Relaxed structures: Pt3Zn3Sn2

Shear strain was applied to Pt3Zn3Sn2 between [010] and [100]. The strain is the decrease of the right angle between them, in hundredths of a radian. Indices refer to the conventional cell of the ordered crystal (Pm). Only the atoms relaxed in the strained cells.

Pt3Zn3Sn2 (Pm), relaxed in PBEsol (VASP):
{"group": "Pm", "cell": {"a": 5.543, "b": 4.212, "c": 5.788, "beta": 91.29}, "sites": [["Pt", "1a", 0.5413, 0, 0.7473], ["Pt", "1b", 0.0209, 0.5, 0.2737], ["Pt", "1b", 0.2099, 0.5, 0.8051], ["Sn", "1a", 0.9974, 0, 0.5977], ["Sn", "1b", 0.5021, 0.5, 0.4237], ["Zn", "1a", 0.239, 0, 0.0895], ["Zn", "1a", 0.7404, 0, 0.1623], ["Zn", "1b", 0.749, 0.5, 0.9007]]}

Pt3Zn3Sn2 (Pm), +1.2% shear strain between [010] and [100], relaxed in PBEsol (VASP):
8
Lattice="-0.0007 -0.123 -5.7841 4.2128 0.0249 0 -0.0337 -5.5444 -0.0098" pbc="T T T"
Zn 2.088 -1.49 -5.212
Pt 2.085 -4.468 -4.665
Pt 4.194 -2.611 -4.326
Sn 0.009 -0.088 -3.457
Sn 2.096 -2.8 -2.455
Pt 2.07 -5.449 -1.593
Zn -0.009 -1.459 -0.941
Zn 4.18 -4.205 -0.525

Pt3Zn3Sn2 (Pm), +2.4% shear strain between [010] and [100], relaxed in PBEsol (VASP):
8
Lattice="-0.0014 -0.123 -5.7841 4.2128 0.0499 0.0001 -0.0675 -5.5444 -0.0098" pbc="T T T"
Zn 2.07 -1.479 -5.213
Pt 2.064 -4.456 -4.665
Pt 4.176 -2.586 -4.326
Sn 0.018 -0.088 -3.457
Sn 2.085 -2.788 -2.456
Pt 2.033 -5.436 -1.593
Zn -0.018 -1.459 -0.941
Zn 4.148 -4.179 -0.525

Pt3Zn3Sn2 (Pm), +3.6% shear strain between [010] and [100], relaxed in PBEsol (VASP):
8
Lattice="-0.0021 -0.123 -5.7841 4.2128 0.0748 0.0001 -0.1012 -5.5444 -0.0098" pbc="T T T"
Zn 2.053 -1.467 -5.214
Pt 2.043 -4.445 -4.666
Pt 4.158 -2.561 -4.325
Sn 0.027 -0.088 -3.456
Sn 2.074 -2.775 -2.456
Pt 1.996 -5.423 -1.594
Zn -0.027 -1.459 -0.94
Zn 4.115 -4.154 -0.524
